Relaxed structures: TaNb2W3C3

One point defect at a time was put into TaNb2W3C3: Nb-on-Ta antisite; W vacancy (site 1 of 3). The perfect cell has 36 atoms. Its lattice was held, and the atoms relaxed.

TaNb2W3C3 (P3m1), relaxed in PBEsol:
{"group": "P3m1", "cell": {"a": 3.077, "c": 14.255}, "sites": [["C", "1b", "1/3", "2/3", 0.329], ["C", "1b", "1/3", "2/3", 0.6739], ["C", "1b", "1/3", "2/3", 0.9952], ["Nb", "1a", 0, 0, 0.0818], ["Nb", "1c", "2/3", "1/3", 0.5876], ["Ta", "1a", 0, 0, 0.4154], ["W", "1a", 0, 0, 0.7551], ["W", "1c", "2/3", "1/3", 0.2479], ["W", "1c", "2/3", "1/3", 0.9141]]}

TaNb2W3C3 (P3m1), relaxed in r2SCAN+SOC:
{"group": "P3m1", "cell": {"a": 3.092, "c": 14.327}, "sites": [["C", "1b", "1/3", "2/3", 0.329], ["C", "1b", "1/3", "2/3", 0.6744], ["C", "1b", "1/3", "2/3", 0.9947], ["Nb", "1a", 0, 0, 0.0819], ["Nb", "1c", "2/3", "1/3", 0.5873], ["Ta", "1a", 0, 0, 0.4154], ["W", "1a", 0, 0, 0.7554], ["W", "1c", "2/3", "1/3", 0.248], ["W", "1c", "2/3", "1/3", 0.9139]]}

A neutral Nb-on-Ta antisite in TaNb2W3C3 (P3m1), 36-atom cell, relaxed in r2SCAN:
{"group": "P3m1", "cell": {"a": 6.185, "c": 14.325}, "sites": [["C", "1a", 0, 0, 0.329], ["C", "1a", 0, 0, 0.6745], ["C", "1a", 0, 0, 0.9948], ["C", "3d", 0, 0.5, 0.9948], ["C", "3d", 0.5002, 0.0003, 0.6745], ["C", "3d", 0.5009, 0.0018, 0.3285], ["Nb", "1b", "1/3", "2/3", 0.0819], ["Nb", "1b", "1/3", "2/3", 0.415], ["Nb", "1c", "2/3", "1/3", 0.5873], ["Nb", "3d", 0.1666, 0.3331, 0.5877], ["Nb", "3d", 0.3333, 0.1667, 0.0819], ["Ta", "3d", 0.3335, 0.1668, 0.4153], ["W", "1b", "1/3", "2/3", 0.7555], ["W", "1c", "2/3", "1/3", 0.247], ["W", "1c", "2/3", "1/3", 0.9139], ["W", "3d", 0.1667, 0.3334, 0.9139], ["W", "3d", 0.1668, 0.3336, 0.248], ["W", "3d", 0.3335, 0.1668, 0.7556]]}

A neutral Nb-on-Ta antisite in TaNb2W3C3 (P3m1), 36-atom cell, relaxed in PBEsol:
{"group": "P3m1", "cell": {"a": 6.154, "c": 14.255}, "sites": [["C", "1c", "2/3", "1/3", 0.3291], ["C", "1c", "2/3", "1/3", 0.674], ["C", "1c", "2/3", "1/3", 0.9952], ["C", "3d", 0.1667, 0.3333, 0.9952], ["C", "3d", 0.1668, 0.3336, 0.6739], ["C", "3d", 0.1674, 0.3349, 0.3287], ["Nb", "1a", 0, 0, 0.0818], ["Nb", "1a", 0, 0, 0.4148], ["Nb", "1b", "1/3", "2/3", 0.5875], ["Nb", "3d", 0.3335, 0.1667, 0.5879], ["Nb", "3d", 0.5, 0, 0.0818], ["Ta", "3d", 0.0002, 0.5001, 0.4154], ["W", "1a", 0, 0, 0.7551], ["W", "1b", "1/3", "2/3", 0.2472], ["W", "1b", "1/3", "2/3", 0.9142], ["W", "3d", 0.0002, 0.5001, 0.7552], ["W", "3d", 0.3331, 0.1666, 0.2481], ["W", "3d", 0.3333, 0.1666, 0.9142]]}

A neutral Nb-on-Ta antisite in TaNb2W3C3 (P3m1), 36-atom cell, relaxed in r2SCAN+SOC:
{"group": "P3m1", "cell": {"a": 6.183, "c": 14.327}, "sites": [["C", "1c", "2/3", "1/3", 0.3291], ["C", "1c", "2/3", "1/3", 0.6746], ["C", "1c", "2/3", "1/3", 0.9947], ["C", "3d", 0.1666, 0.3333, 0.9948], ["C", "3d", 0.1668, 0.3337, 0.6745], ["C", "3d", 0.1676, 0.3351, 0.3286], ["Nb", "1a", 0, 0, 0.0819], ["Nb", "1a", 0, 0, 0.4151], ["Nb", "1b", "1/3", "2/3", 0.5872], ["Nb", "3d", 0.3336, 0.1668, 0.5877], ["Nb", "3d", 0.5, 0, 0.0819], ["Ta", "3d", 0.0002, 0.5001, 0.4153], ["W", "1a", 0, 0, 0.7554], ["W", "1b", "1/3", "2/3", 0.2471], ["W", "1b", "1/3", "2/3", 0.914], ["W", "3d", 0.0002, 0.5001, 0.7556], ["W", "3d", 0.3331, 0.1666, 0.2481], ["W", "3d", 0.3333, 0.1666, 0.9139]]}

A neutral W vacancy (site 1 of 3) in TaNb2W3C3 (P3m1), 36-atom cell, relaxed in r2SCAN:
{"group": "P3m1", "cell": {"a": 6.185, "c": 14.325}, "sites": [["C", "1c", "2/3", "1/3", 0.329], ["C", "1c", "2/3", "1/3", 0.6763], ["C", "1c", "2/3", "1/3", 0.9936], ["C", "3d", 0.1665, 0.3329, 0.9939], ["C", "3d", 0.1667, 0.3333, 0.3291], ["C", "3d", 0.1698, 0.3397, 0.6761], ["Nb", "1a", 0, 0, 0.0821], ["Nb", "1b", "1/3", "2/3", 0.5809], ["Nb", "3d", 0.328, 0.164, 0.5905], ["Nb", "3d", 0.5002, 0.0003, 0.081], ["Ta", "1a", 0, 0, 0.4154], ["Ta", "3d", 0.5003, 0.0006, 0.4161], ["W", "1b", "1/3", "2/3", 0.2481], ["W", "1b", "1/3", "2/3", 0.9114], ["W", "3d", 0.0055, 0.5028, 0.7532], ["W", "3d", 0.3334, 0.1667, 0.2475], ["W", "3d", 0.3387, 0.1693, 0.9153]]}

A neutral W vacancy (site 1 of 3) in TaNb2W3C3 (P3m1), 36-atom cell, relaxed in PBEsol:
{"group": "P3m1", "cell": {"a": 6.154, "c": 14.255}, "sites": [["C", "1c", "2/3", "1/3", 0.3291], ["C", "1c", "2/3", "1/3", 0.6757], ["C", "1c", "2/3", "1/3", 0.9937], ["C", "3d", 0.1665, 0.333, 0.9942], ["C", "3d", 0.1667, 0.3333, 0.3292], ["C", "3d", 0.1688, 0.3376, 0.6762], ["Nb", "1a", 0, 0, 0.0818], ["Nb", "1b", "1/3", "2/3", 0.5817], ["Nb", "3d", 0.3281, 0.164, 0.5905], ["Nb", "3d", 0.5002, 0.0004, 0.0808], ["Ta", "1a", 0, 0, 0.4154], ["Ta", "3d", 0.5003, 0.0005, 0.4161], ["W", "1b", "1/3", "2/3", 0.2481], ["W", "1b", "1/3", "2/3", 0.9121], ["W", "3d", 0.0051, 0.5025, 0.753], ["W", "3d", 0.3334, 0.1667, 0.2475], ["W", "3d", 0.3379, 0.169, 0.9151]]}

A neutral W vacancy (site 1 of 3) in TaNb2W3C3 (P3m1), 36-atom cell, relaxed in r2SCAN+SOC:
{"group": "P3m1", "cell": {"a": 6.183, "c": 14.327}, "sites": [["C", "1c", "2/3", "1/3", 0.3291], ["C", "1c", "2/3", "1/3", 0.6763], ["C", "1c", "2/3", "1/3", 0.9938], ["C", "3d", 0.1664, 0.3327, 0.9938], ["C", "3d", 0.1666, 0.3333, 0.3292], ["C", "3d", 0.1696, 0.3392, 0.6761], ["Nb", "1a", 0, 0, 0.082], ["Nb", "1b", "1/3", "2/3", 0.5808], ["Nb", "3d", 0.3281, 0.164, 0.5904], ["Nb", "3d", 0.5001, 0.0002, 0.0811], ["Ta", "1a", 0, 0, 0.4154], ["Ta", "3d", 0.5003, 0.0006, 0.4161], ["W", "1b", "1/3", "2/3", 0.2481], ["W", "1b", "1/3", "2/3", 0.9113], ["W", "3d", 0.0061, 0.503, 0.7531], ["W", "3d", 0.3334, 0.1667, 0.2475], ["W", "3d", 0.3392, 0.1696, 0.9153]]}
